Relaxed structures: TaMoS2Se2

One point defect at a time was put into TaMoS2Se2: Se-on-S antisite; Se vacancy; Se-on-Mo antisite. The perfect cell has 24 atoms. Its lattice was held, and the atoms relaxed.

A neutral Se vacancy in TaMoS2Se2 (P-6m2), 24-atom cell, relaxed in PBE+D3(BJ) (GPAW):
{"group": "P3m1", "cell": {"a": 6.579, "c": 12.288}, "sites": [["Mo", "1c", "2/3", "1/3", 0.9997], ["Mo", "3d", 0.1626, 0.3252, 0.0013], ["S", "1c", "2/3", "1/3", 0.3717], ["S", "1c", "2/3", "1/3", 0.6268], ["S", "3d", 0.1663, 0.3327, 0.6273], ["S", "3d", 0.1667, 0.3334, 0.3711], ["Se", "1a", 0, 0, 0.8645], ["Se", "3d", 0.0069, 0.5035, 0.866], ["Se", "3d", 0.5008, 0.0016, 0.1358], ["Ta", "1a", 0, 0, 0.4987], ["Ta", "3d", 0.0016, 0.5008, 0.4995]]}

A neutral Se-on-Mo antisite in TaMoS2Se2 (P-6m2), 24-atom cell, relaxed in PBE+D3(BJ) (GPAW):
{"group": "Amm2", "cell": {"a": 12.288, "b": 6.579, "c": 11.396}, "sites": [["Mo", "2a", 0, 0, 0.3265], ["Mo", "4d", 0, 0.2403, 0.5773], ["S", "4c", 0.3715, 0, 0.8316], ["S", "4c", 0.3743, 0, 0.3322], ["S", "8f", 0.3715, 0.249, 0.5827], ["Se", "2a", 0, 0, 0.8958], ["Se", "4c", 0.1343, 0, 0.6618], ["Se", "4c", 0.1351, 0, 0.161], ["Se", "8f", 0.1439, 0.2281, 0.4141], ["Ta", "2b", 0.5, 0, 0.1631], ["Ta", "2b", 0.5, 0, 0.6659], ["Ta", "4e", 0.5, 0.2445, 0.917]]}
